Trigonal GaSbBr from first principles

GaSbBr was built from GaBiI (P-3m1; itself made from YGaI by substitution) by replacing Bi by Sb, then replacing I by Br.

How was it computed?
We optimised the atoms and lattice with plane-wave PBE+D3(BJ) in VASP, keeping the symmetry.

Computing times, on virtual CPUs of a shared server
Method | k-points | One run
PBE+D3(BJ) (VASP) | 9×9×3 | 72 s on 1 CPU
r2SCAN+rVV10 (VASP) | 9×9×3 | 5.4 min on 1 CPU
One run is the wall time to compute the 6-atom cell from scratch, at fixed geometry with those k-points, plus any analysis of its bands, orbitals and charges, which differs between methods.

A machine-learned potential finds that this structure, once disturbed, distorts and gains at least 95 meV per atom. The density of states is a broadened average over interpolated bands, and can be 20% or more from the value at the Fermi level itself. The formation energy's elemental references include the Br2 molecule.

Where are the atoms?
data_GaSbBr
_symmetry_space_group_name_H-M 'P-3m1'
_symmetry_Int_Tables_number 164
_cell_length_a 4.147
_cell_length_b 4.147
_cell_length_c 10.588
_cell_angle_alpha 90
_cell_angle_beta 90
_cell_angle_gamma 120
loop_
_atom_site_label
_atom_site_fract_x
_atom_site_fract_y
_atom_site_fract_z
Ga1 0.6667 0.3333 0.0561
Br1 0.3333 0.6667 0.3677
Sb1 0 0 0.1903

What does the calculation predict?
Property | PBE+D3(BJ)
Formation energy (eV/atom) | −0.182
Volume per atom (Å³) | 26.29
Density of states at E_F (states/eV per atom) | 0.40

It has no band gap in PBE+D3(BJ), and the states at the Fermi level are mainly Sb p and Br p.